Relaxed structures: Ba3P4

One point defect at a time was put into Ba3P4: Ba vacancy (site 2 of 2); Ba interstitial; H interstitial. The perfect cell has 28 atoms. Its lattice was held, and the atoms relaxed.

Ba3P4 (Cc), relaxed in r2SCAN:
{"group": "Cc", "cell": {"a": 6.216, "b": 18.327, "c": 8.091, "beta": 112.59}, "sites": [["Ba", "4a", 0.3767, 0.2061, 0.9903], ["Ba", "4a", 0.3769, 0.125, 0.5], ["Ba", "4a", 0.3864, 0.4561, 0.5096], ["P", "4a", 0.2922, 0.378, 0.8452], ["P", "4a", 0.299, 0.299, 0.3051], ["P", "4a", 0.4471, 0.3719, 0.1548], ["P", "4a", 0.494, 0.049, 0.1949]]}

Ba3P4 (Cc), relaxed in PBE:
{"group": "Cc", "cell": {"a": 6.214, "b": 18.342, "c": 8.101, "beta": 112.55}, "sites": [["Ba", "4a", 0.3756, 0.2064, 0.9913], ["Ba", "4a", 0.3792, 0.125, 0.4999], ["Ba", "4a", 0.3842, 0.4565, 0.5087], ["P", "4a", 0.2928, 0.3778, 0.8443], ["P", "4a", 0.2991, 0.299, 0.3064], ["P", "4a", 0.4485, 0.3722, 0.1557], ["P", "4a", 0.4929, 0.0489, 0.1936]]}

A neutral Ba vacancy (site 2 of 2) in Ba3P4 (Cc), 28-atom cell, spin-polarized, relaxed in r2SCAN:
27
Lattice="7.4699 0 3.108 0 9.1634 -3.108 -7.4699 0 9.3239" pbc="T T T"
Ba -0.188 6.008 -1.615
P 1.079 9.072 -1.59
P 2.238 7.932 -0.182
P -1.172 0.245 1.528
Ba 0.205 3.245 1.457
P -1.454 6.056 1.456
P -2.328 1.417 2.949
Ba 3.87 1.647 2.891
Ba 3.626 7.625 2.96
Ba -3.735 4.59 3.13
P 2.599 4.567 3.217
P 4.901 4.666 3.223
P 1.483 3.145 4.534
Ba -0.011 0.076 4.644
Ba -0.052 6.013 4.667
P -1.123 9.102 4.669
P 1.192 9.07 4.697
P 2.327 7.734 6.074
Ba -3.642 1.428 6.226
Ba -3.835 7.629 6.209
P -4.851 4.384 6.294
P -2.614 4.698 6.315
P -6.007 3.211 7.685
P -1.479 5.924 7.691
Ba 0.008 9.093 7.729
Ba 0.005 3.051 7.827
P -2.247 1.242 9.158

A neutral Ba vacancy (site 2 of 2) in Ba3P4 (Cc), 28-atom cell, spin-polarized, relaxed in PBE:
27
Lattice="7.4816 0 3.1068 0 9.1712 -3.1068 -7.4816 0 9.3204" pbc="T T T"
Ba -0.093 6.067 -1.57
P 2.23 7.927 -0.172
P 1.114 0.012 1.524
P -1.203 0.149 1.537
Ba 0.174 3.179 1.472
P -1.451 6.03 1.471
P -2.333 1.46 2.928
Ba 3.863 1.618 2.915
Ba 3.644 7.651 2.912
Ba -3.729 4.564 3.13
P 2.595 4.553 3.213
P 4.911 4.686 3.209
Ba -0.027 0.103 4.606
P 1.48 3.161 4.56
Ba -0.052 6.023 4.639
P -1.131 9.108 4.664
P 1.204 9.081 4.686
P 2.348 7.731 6.038
Ba -3.688 1.476 6.243
P -4.907 4.469 6.331
P -2.59 4.636 6.349
Ba -3.831 7.595 6.258
P -6.07 3.17 7.641
P -1.434 5.974 7.642
Ba 0.021 9.076 7.718
Ba -0.018 3.077 7.812
P -2.249 1.234 9.154

A neutral Ba interstitial in Ba3P4 (Cc), 28-atom cell, relaxed in r2SCAN:
29
Lattice="7.4699 0 3.108 0 9.1634 -3.108 -7.4699 0 9.3239" pbc="T T T"
P 1.494 8.629 -1.189
Ba 1.128 5.814 -0.071
P 3.283 7.779 -0.112
Ba 6.14 6.901 0.932
P -1.656 6.198 1.34
Ba -0.189 3.152 1.549
Ba 3.657 1.674 2.988
P 2.415 4.785 2.964
P 4.745 4.85 3.024
P -2.675 1.85 3.094
Ba 3.507 7.989 3.157
P 1.314 3.417 4.336
Ba -0.138 0.342 4.403
Ba -0.205 6.206 4.488
P 5.862 0.562 4.805
P -2.644 4.567 6.111
Ba 3.52 4.797 6.139
Ba -3.744 7.663 6.133
P 2.115 7.809 6.124
Ba -3.715 1.496 6.16
P -4.995 4.636 6.365
P -1.383 5.828 7.381
P -1.163 0.114 7.71
P -6.024 3.138 7.66
Ba 0.163 3.117 7.663
P 1.074 0.026 7.828
P -2.228 1.395 9.146
Ba -3.409 4.174 9.197
Ba 0.056 0.265 10.937

A neutral Ba interstitial in Ba3P4 (Cc), 28-atom cell, relaxed in PBE:
29
Lattice="7.4816 0 3.1068 0 9.1712 -3.1068 -7.4816 0 9.3204" pbc="T T T"
P 1.499 8.641 -1.154
P 3.329 7.774 -0.115
Ba 1.147 5.828 -0.044
Ba 6.163 6.891 0.928
P -1.648 6.202 1.335
Ba -0.188 3.153 1.554
Ba 3.659 1.671 3.012
P 2.411 4.789 2.962
P 4.759 4.841 3.014
P -2.676 1.841 3.088
Ba 3.52 7.984 3.157
P 1.308 3.417 4.347
Ba -0.158 0.348 4.414
Ba -0.193 6.219 4.493
P 5.895 0.548 4.796
P -2.657 4.574 6.094
Ba 3.535 4.799 6.116
Ba -3.758 7.671 6.142
P 2.129 7.817 6.124
Ba -3.735 1.513 6.16
P -5.024 4.656 6.364
P -1.385 5.836 7.372
P -1.171 0.11 7.697
P -6.055 3.147 7.665
Ba 0.151 3.123 7.668
P 1.086 0.037 7.818
P -2.247 1.4 9.132
Ba -3.422 4.175 9.174
Ba 0.044 0.273 10.899

A neutral H interstitial in Ba3P4 (Cc), 28-atom cell, relaxed in r2SCAN:
29
Lattice="7.4699 0 3.108 0 9.1634 -3.108 -7.4699 0 9.3239" pbc="T T T"
Ba -0.102 5.988 -1.614
P -1.139 9.132 -1.488
P 1.211 9.076 -1.51
H 2.477 6.55 -0.865
P 2.353 7.792 -0.104
P -1.372 5.906 1.445
Ba 0.117 3.028 1.565
Ba -0.008 9.08 1.586
P -2.248 1.31 2.996
Ba 3.906 1.478 3.103
Ba -3.685 4.538 3.131
Ba 3.725 7.58 3.136
P 2.617 4.456 3.178
P 4.96 4.57 3.178
P 1.516 3.104 4.57
Ba -0.016 5.988 4.678
P 1.211 9.037 4.715
P -1.119 9.139 4.708
Ba -3.73 7.616 6.144
P 2.328 7.708 6.115
Ba -3.643 1.439 6.19
P -4.88 4.495 6.307
P -2.548 4.572 6.294
Ba 0.13 3.022 7.741
P -6.01 3.136 7.668
P -1.448 5.904 7.701
Ba 0.045 9.104 7.775
P -2.237 1.312 9.198
Ba -3.616 4.299 9.358

A neutral H interstitial in Ba3P4 (Cc), 28-atom cell, relaxed in PBE:
29
Lattice="7.4816 0 3.1068 0 9.1712 -3.1068 -7.4816 0 9.3204" pbc="T T T"
Ba -0.097 5.997 -1.605
P -1.146 9.133 -1.495
P 1.211 9.092 -1.519
H 2.477 6.551 -0.858
P 2.362 7.808 -0.095
P -1.366 5.913 1.447
Ba 0.11 3.028 1.574
Ba -0.012 9.09 1.572
P -2.26 1.314 2.996
Ba 3.908 1.487 3.112
Ba -3.69 4.545 3.116
Ba 3.737 7.581 3.142
P 2.618 4.466 3.17
P 4.971 4.569 3.17
P 1.513 3.107 4.571
Ba -0.009 5.999 4.686
P -1.125 9.139 4.7
P 1.218 9.051 4.707
P 2.342 7.711 6.115
Ba -3.656 1.444 6.198
Ba -3.726 7.617 6.156
P -4.893 4.506 6.301
P -2.546 4.57 6.285
Ba 0.127 3.018 7.747
P -6.029 3.135 7.668
P -1.438 5.906 7.701
Ba 0.047 9.112 7.756
P -2.248 1.314 9.198
Ba -3.62 4.296 9.339
